Trigonal LiNi6Si4 from first principles

The starting structure is that of LiFe6Ge4 (R-3m), with Fe replaced by Ni, and Ge replaced by Si.

VASP relaxed the atoms and the lattice in PBE, with PBE PAW potentials (Li_sv, Si, Ni_pv), a 520 eV cutoff, Gaussian smearing of 0.1 eV and 7×7×7 k-points along the computed cell's own vectors. The spins are collinear and spin–orbit coupling is left out, so no moment has an orbital part. An atom's moment is the part within a sphere round it, so the atoms' moments needn't add up to the cell's.

Computing times, on virtual CPUs of a shared Intel Xeon server
Method | k-points | Work | Runs | Total CPU time
PBE (VASP) | 7×7×7 | 1 cell of 11 atoms, relaxed | 6 | 4.9 h
A total includes any relaxation, mostly from another method's geometry, and further runs for band edges, spin states, other properties or references, whose cells and meshes can differ.

The PBE formation energy is against the pure elements, each relaxed by the same method, and has no fitted corrections. In a test on known compounds, such values lay typically 0.05 eV per atom from measured enthalpies, and over 0.18 in one case of ten. It doesn't show whether the crystal is stable against other compounds.

The crystal is trigonal (R-3m). Its 11-atom cell in JSON:
{"lattice_angstrom": [[4.8723, 0.0, 0.0], [-2.4361, -4.2195, 0.0], [0.0, 2.813, -6.2093]], "species": ["Li", "Si", "Si", "Si", "Si", "Ni", "Ni", "Ni", "Ni", "Ni", "Ni"], "fractional": [[0.0, 0.0, 0.0], [0.1321, 0.2642, 0.3964], [0.3315, 0.6631, 0.9946], [0.6685, 0.3369, 0.0054], [0.8679, 0.7358, 0.6036], [0.8957, 0.2966, 0.6975], [0.5991, 0.1983, 0.3025], [0.5991, 0.7034, 0.3025], [0.1043, 0.7034, 0.3025], [0.4009, 0.2966, 0.6975], [0.4009, 0.8017, 0.6975]]}

Spin moments in μB, in the same order of atoms:
PBE: 0.00 0.00 0.00 0.00 0.00 0.00 0.00 0.00 0.00 0.00 0.00

Property | Method and value
Net spin moment of the 11-atom cell | PBE gives 0.00 μB
Formation energy | PBE gives −0.493 eV/atom
Volume | PBE gives 11.61 Å³ per atom

In PBE the state given has no atom with a moment of 0.1 μB or more, and no gap or one of under 0.1 eV. Its spins started with sizes of 1.5 μB on Ni. The crystal was first relaxed from a start with parallel spins, and two other patterns of signs were then tried at that geometry. Both ended with much the same moments as the first. An order that wasn't tried may lie lower. The relaxation kept the symmetry of the atoms and their starting spins. Any distortions of under 0.02 Å were then averaged out.